Computed properties of HfTi2Si3 (P-1)

HfTi2Si3 was built from TiSi (Cmcm) by replacing 33.3% of the Ti by Hf in an ordered pattern, then rearranging the Ti and Hf atoms into a pattern of space group P-1.

r2SCAN: meta-GGA DFT (our DFT code), gave the structure
HSE06: hybrid DFT (our DFT code), at the r2SCAN geometry
PBEsol: plane-wave DFT (our DFT code), relaxed for itself

Computing times, on virtual CPUs of a shared AMD EPYC server
Method | k-points | One run
r2SCAN (our DFT code) | 6×5×5 | 1.9 min on 1 CPU
r2SCAN (GPAW) | 6×5×5 | not given
PBEsol (our DFT code) | 6×5×5 | 76 s on 1 CPU
MS-PBEl (VASP) | 6×5×5 | not given
SCAN (VASP) | 6×5×5 | not given
HSE06 (our DFT code) | 6×5×5 | 78 s on 6 CPUs
HSE12s+SOC (our DFT code) | 6×5×5 | 7.7 min on 16 CPUs
One run is the wall time to compute the 12-atom cell from scratch, at fixed geometry with those k-points, plus any analysis of its bands, orbitals and charges, which differs between methods.

HSE06 tends to make a metal's bands too wide and its moments too large, so a GGA is often nearer to measurement. The density of states is a broadened average over interpolated bands, and can be 20% or more from the value at the Fermi level itself. The k-mesh alone can make changes of about 3% in the density of states, so its trend here is hardly resolved.

data_HfTi2Si3
_symmetry_space_group_name_H-M 'P-1'
_symmetry_Int_Tables_number 2
_cell_length_a 5.115
_cell_length_b 6.247
_cell_length_c 6.26
_cell_angle_alpha 99.13
_cell_angle_beta 102.35
_cell_angle_gamma 102.49
loop_
_atom_site_label
_atom_site_fract_x
_atom_site_fract_y
_atom_site_fract_z
Si1 0.0806 0.9957 0.3333
Si2 0.24 0.6575 0.3276
Si3 0.4087 0.6561 0.0007
Ti1 0.0848 0.2696 0.059
Ti2 0.253 0.3918 0.6049
Hf1 0.5825 0.0634 0.271

Formation energy (eV/atom): r2SCAN gives −0.798, PBEsol gives −0.847
Volume per atom (Å³): r2SCAN gives 15.53, PBEsol gives 15.28
Density of states within 0.4 eV of E_F (states/eV per atom): r2SCAN gives 0.40, HSE06 gives 0.31, PBEsol gives 0.42
Highest phonon at Γ (cm⁻¹): PBEsol gives 475

It has no band gap in r2SCAN, and the states at the Fermi level are mainly Ti d. It has none in HSE06 or HSE12s+SOC either.

At 0 K, PBEsol finds no imaginary vibration at the zone centre.